Crystal record: KCr3Mn4O12 (Im-3)

The starting structure is that of NaMn7O12 (Im-3), with the Mn on one of its sites replaced by Cr, and Na replaced by K.

VASP relaxed the atoms and the lattice in PBE+U, with PBE PAW potentials (O, K_sv, Cr_pv, Mn_pv), a 520 eV cutoff, Gaussian smearing of 0.05 eV, U = 3.7 eV on Cr d, U = 3.9 eV on Mn d and 4×4×4 k-points along the computed cell's own vectors. r2SCAN was run once at that geometry, with no U, from the same starting spins. Its potential for Cr has the 3p shell in the core. The spins are collinear and spin–orbit coupling is left out, so no moment has an orbital part. An atom's moment is the part within a sphere round it, so the atoms' moments needn't add up to the cell's. In a test, such moments on V to Ni lay typically 0.2 to 0.4 μB from measured ordered moments. In a test, a search of spin orders like the one below ended with antiparallel spins for three in four known antiferromagnets, and with parallel ones for seven in eight ferromagnets.

Computing times, on virtual CPUs of a shared Intel Xeon server
Method | k-points | Work | Runs | Total CPU time
PBE+U (VASP) | 4×4×4 | 1 cell of 20 atoms, relaxed | 5 | 95 min
r2SCAN (VASP) | 4×4×4 | 1 cell of 20 atoms, fixed geometry | 1 | 16 min
A total includes any relaxation, mostly from another method's geometry, and further runs for band edges, spin states, other properties or references, whose cells and meshes can differ.

A machine-learned potential finds that the relaxed structure, once disturbed, distorts and gains about 16 meV per atom or more. In a metal, r2SCAN tends to overstate moments. The PBE+U formation energy is against the pure elements, each relaxed by the same method but with no U on Cr or Mn. It includes the fitted corrections of Wang et al. (2021) that the Materials Project uses: −0.687 eV for each O, −1.999 eV for each Cr and −1.668 eV for each Mn. In a test on known compounds, such values lay typically 0.05 eV per atom from measured enthalpies, and over 0.18 in one case of ten. It doesn't show whether the crystal is stable against other compounds.

Property | Method and value
Net spin moment of the 20-atom cell | PBE+U gives 23.00 μB, r2SCAN gives 23.00 μB
Formation energy | PBE+U gives −1.937 eV/atom
Volume | PBE+U gives 10.45 Å³ per atom

In PBE+U the state given has parallel spins, and no gap or one of under 0.1 eV. Its spins started with sizes of 4 μB on Cr and 5 μB on Mn. The crystal was first relaxed from a start with parallel spins, and two other patterns of signs were then tried at that geometry. The first state is the one given. The nearest other had antiparallel spins that don't cancel, with a net moment of 5.00 μB for this cell, and lay 61 meV per atom of Cr or Mn above it. An order that wasn't tried may lie lower. The relaxation kept the symmetry of the atoms and their starting spins. Any distortions of under 0.02 Å were then averaged out.

The crystal is cubic, Im-3 (No. 204), with a = 7.477 Å. These and the sites are of the conventional cell, and the computed one has 20 atoms.

Element | Site | Position | Spin moment in PBE+U (μB) | Spin moment in r2SCAN (μB)
O | 24g | 0, 0.1919, 0.3169 | −0.12 | −0.05
K | 2a | 0, 0, 0 | 0.00 | 0.00
Cr | 6b | 0, 0, 1/2 | 3.07 | 3.04
Mn | 8c | 1/4, 1/4, 1/4 | 3.68 | 3.47